Relaxed structures: GeO2

In GeO2, every Ge atom was replaced by Si or Ti. Each began in the structure of GeO2, and the atoms and the lattice relaxed within its symmetry.

TiO2 (I4/m), held on the lattice of GeO2, relaxed in r2SCAN:
{"group": "I4/m", "cell": {"a": 9.753, "c": 2.864}, "sites": [["O", "8h", 0.0507, 0.6605, 0], ["O", "8h", 0.1532, 0.1913, 0.5], ["Ti", "8h", 0.1336, 0.3137, 0]]}

TiO2 (I4/m), held on the lattice of GeO2, relaxed in PBEsol:
{"group": "I4/m", "cell": {"a": 9.795, "c": 2.876}, "sites": [["O", "8h", 0.049, 0.6615, 0], ["O", "8h", 0.1536, 0.1937, 0.5], ["Ti", "8h", 0.1359, 0.3159, 0]]}
